Relaxed structures: TaSbO5

One point defect at a time was put into TaSbO5: O vacancy (next to 2 Sb and 1 Ta); H interstitial. The perfect cell has 28 atoms. Its lattice was held, and the atoms relaxed.

A neutral O vacancy (next to 2 Sb and 1 Ta) in TaSbO5 (Pm), 28-atom cell, relaxed in LDA (VASP):
27
Lattice="0 -7.6253 0 1.8535 -3.8127 6.4305 -7.6721 3.8127 0.1956" pbc="T T T"
O -0.834 0 0.824
O -0.964 -3.813 0.877
O -4.749 0 0.925
Sb -2.768 0 1.28
Sb -2.834 -3.813 1.425
O -3.072 -5.708 1.458
Sb -6.448 -3.813 1.544
O -6.697 -1.882 1.458
O -3.072 -1.917 1.458
Sb -6.667 0 1.49
O -6.697 1.882 1.458
O -2.664 -7.625 3.219
O 0.803 -7.625 3.274
O -2.803 -3.813 3.369
O -6.668 0 3.427
Ta -2.938 -7.625 5.008
Ta 0.847 -7.625 5.115
Ta 0.969 -3.813 5.084
O 0.724 -9.535 5.21
O 0.724 -5.715 5.21
Ta -2.961 -3.813 5.222
O -3.02 -5.744 5.313
O -3.02 -1.882 5.313
O -4.813 -7.625 5.618
O -1.036 -3.813 5.697
O -1.128 -7.625 5.784
O -4.903 -3.813 5.781

A neutral H interstitial in TaSbO5 (Pm), 28-atom cell, spin-polarized, relaxed in LDA (VASP):
29
Lattice="0 -7.6253 0 1.8535 -3.8127 6.4305 -7.6721 3.8127 0.1956" pbc="T T T"
O -0.931 -3.853 0.826
O -0.931 0.04 0.826
O -4.767 -3.807 0.919
O -4.767 -0.006 0.919
O -2.803 -1.906 1.304
Sb -2.835 -3.811 1.377
Sb -2.835 -0.002 1.377
O -2.883 -5.719 1.537
Sb -6.669 -3.812 1.478
Sb -6.669 -0.001 1.478
O -6.734 1.906 1.497
O -6.638 -1.906 1.562
H -0.98 -5.719 3.249
O -2.83 -3.726 3.313
O -2.83 -0.087 3.313
O -6.611 -3.831 3.415
O -6.611 0.019 3.415
O 0.719 -9.532 5.138
Ta 0.9 -7.629 5.071
Ta 0.9 -3.809 5.071
Ta -2.94 -7.631 5.167
O -3.098 -5.719 5.19
O 0.736 -5.719 5.152
Ta -2.94 -3.807 5.167
O -3.132 -1.906 5.289
O -1.053 -7.649 5.716
O -1.053 -3.789 5.716
O -4.888 -7.604 5.821
O -4.888 -3.833 5.821
